Relaxed structures: Ta2VN3

The amount of Hf in Ta2VN3 was varied, by putting it in place of one Ta atom (6-fold site) in cells of 36, 18 and 12 atoms. In each cell the atoms and the lattice relaxed.

Hf substituting for Ta (6-fold site) in Ta2VN3 (P-6), 8.33% Hf, relaxed in r2SCAN (VASP):
{"group": "R3", "cell": {"a": 8.868, "c": 17.069}, "sites": [["Hf", "3a", 0, 0, 0.2499], ["N", "9b", 0.0699, 0.8625, 0.1648], ["N", "9b", 0.0702, 0.8628, 0.3351], ["N", "9b", 0.0703, 0.8655, 0.6668], ["N", "9b", 0.0704, 0.8655, 0.8334], ["N", "9b", 0.0705, 0.8652, 0.9997], ["N", "9b", 0.0705, 0.8654, 0.5003], ["Ta", "3a", 0, 0, 0.0829], ["Ta", "3a", 0, 0, 0.417], ["Ta", "3a", 0, 0, 0.5834], ["Ta", "3a", 0, 0, 0.7501], ["Ta", "3a", 0, 0, 0.9166], ["Ta", "9b", 0.0004, 0.3334, 0.1666], ["Ta", "9b", 0.0004, 0.3336, 0.3334], ["V", "9b", 0.0003, 0.6673, 0.4167], ["V", "9b", 0.0004, 0.6668, 0.5833]]}

Hf substituting for Ta (6-fold site) in Ta2VN3 (P-6), 8.33% Hf, relaxed in PBEsol (Quantum ESPRESSO):
{"group": "R3", "cell": {"a": 8.811, "c": 16.936}, "sites": [["Hf", "3a", 0, 0, 0.5833], ["N", "9b", 0.0688, 0.8608, 0.498], ["N", "9b", 0.069, 0.8639, 0.0001], ["N", "9b", 0.069, 0.8611, 0.6685], ["N", "9b", 0.0692, 0.8635, 0.333], ["N", "9b", 0.0692, 0.8637, 0.8336], ["N", "9b", 0.0692, 0.8639, 0.1667], ["Ta", "3a", 0, 0, 0.0834], ["Ta", "3a", 0, 0, 0.25], ["Ta", "3a", 0, 0, 0.4162], ["Ta", "3a", 0, 0, 0.7503], ["Ta", "3a", 0, 0, 0.9167], ["Ta", "9b", 0.0004, 0.3336, 0.6668], ["Ta", "9b", 0.0004, 0.3335, 0.4999], ["V", "9b", 0, 0.6665, 0.5833], ["V", "9b", 0, 0.6662, 0.4167]]}

Hf substituting for Ta (6-fold site) in Ta2VN3 (P-6), 16.7% Hf, relaxed in r2SCAN (VASP):
{"group": "R3", "cell": {"a": 8.881, "c": 8.555}, "sites": [["Hf", "3a", 0, 0, 0.5001], ["N", "9b", 0.1965, 0.7371, 0.9965], ["N", "9b", 0.1968, 0.7374, 0.337], ["N", "9b", 0.1991, 0.7379, 0.6665], ["Ta", "3a", 0, 0, 0.1659], ["Ta", "3a", 0, 0, 0.834], ["Ta", "9b", 0.0006, 0.3337, 0], ["V", "9b", 0, 0.6674, 0.8333]]}

Hf substituting for Ta (6-fold site) in Ta2VN3 (P-6), 16.7% Hf, relaxed in PBEsol (Quantum ESPRESSO):
{"group": "R3", "cell": {"a": 8.827, "c": 8.486}, "sites": [["Hf", "3a", 0, 0, 0.1668], ["N", "9b", 0.1948, 0.7359, 0.6629], ["N", "9b", 0.1952, 0.7364, 0.0039], ["N", "9b", 0.1974, 0.7366, 0.3332], ["Ta", "3a", 0, 0, 0.5006], ["Ta", "3a", 0, 0, 0.8326], ["Ta", "9b", 0.0006, 0.3336, 0.6666], ["V", "9b", 0.0004, 0.6668, 0.1667]]}

Hf substituting for Ta (6-fold site) in Ta2VN3 (P-6), 25% Hf, relaxed in r2SCAN (VASP) (doubtful):
{"group": "P-6", "cell": {"a": 5.135, "c": 5.72}, "sites": [["Hf", "1a", 0, 0, 0], ["N", "6l", 0.3437, 0.0648, 0.255], ["Ta", "1b", 0, 0, 0.5], ["Ta", "2h", "1/3", "2/3", 0.251], ["V", "1e", "2/3", "1/3", 0], ["V", "1f", "2/3", "1/3", 0.5]]}

Hf substituting for Ta (6-fold site) in Ta2VN3 (P-6), 25% Hf, relaxed in PBEsol (Quantum ESPRESSO):
{"group": "P-6", "cell": {"a": 5.102, "c": 5.679}, "sites": [["Hf", "1a", 0, 0, 0], ["N", "6l", 0.346, 0.0677, 0.2552], ["Ta", "1b", 0, 0, 0.5], ["Ta", "2h", "1/3", "2/3", 0.2512], ["V", "1e", "2/3", "1/3", 0], ["V", "1f", "2/3", "1/3", 0.5]]}
